Computed properties of Hf3NbTa4Ge4 (Amm2)

Hf3NbTa4Ge4 was derived from HfTaGe (I4/mmm) by replacing 25% of the Hf by Nb in an ordered pattern.

Method
The geometry is from r2SCAN (500 eV cutoff) under symmetry constraints. Values from the hybrid HSE06, PBEsol and the machine-learned potential MACE-MPA-0 follow a separate relaxation.

Computing times, on virtual CPUs of a shared Intel Xeon server
Method | k-points | One run
r2SCAN | 6×6×6 | 3.8 min on 2 CPUs
PBEsol | 6×6×6 | 3.6 min on 1 CPU
HSE06 | 6×6×6 | 3 min on 12 CPUs
MACE-MPA-0 | n/a | under 1 s on 1 CPU
One run is the wall time to compute the 12-atom cell from scratch, at fixed geometry with those k-points, plus any analysis of its bands, orbitals and charges, which differs between methods.

HSE06 tends to make a metal's bands too wide and its moments too large, so a GGA is often nearer to measurement. The density of states is a broadened average over interpolated bands, and can be 20% or more from the value at the Fermi level itself.

Structure
The crystal is orthorhombic (Amm2). Its primitive cell in POSCAR format:
Hf3NbTa4Ge4
1.0
3.8397 3.8397 0
3.8395 -3.8395 0
-1.9198 -1.9198 -7.3161
Ge Nb Hf Ta
4 1 3 4
Direct
0.637 0 0.274
0.1355 0.5 0.271
0.8636 0.5 0.7272
0.3633 0 0.7267
0.8245 0 0.649
0.3242 0.5 0.6484
0.677 0.5 0.3541
0.1766 0 0.3532
0.7493 0.2502 0.9991
0.2498 0.7498 0.9991
0.7493 0.7498 0.9991
0.2498 0.2502 0.9991

Stability
At 0 K, r2SCAN finds it unstable, with imaginary vibration at the zone centre (down to 35i cm⁻¹).

Properties
Property | r2SCAN | HSE06 | PBEsol | MACE-MPA-0
Formation energy (eV/atom) | −0.578 | −0.626 | −0.568 | −0.496
Volume per atom (Å³) | 17.98 | 17.98 | 17.64 | 18.16
Density of states within 0.4 eV of E_F (states/eV per atom) | 0.35 | 0.27 | 0.42 | n/a

It has no band gap in r2SCAN, and the states at the Fermi level are mainly Ta d and Hf d. It has none in HSE06 either.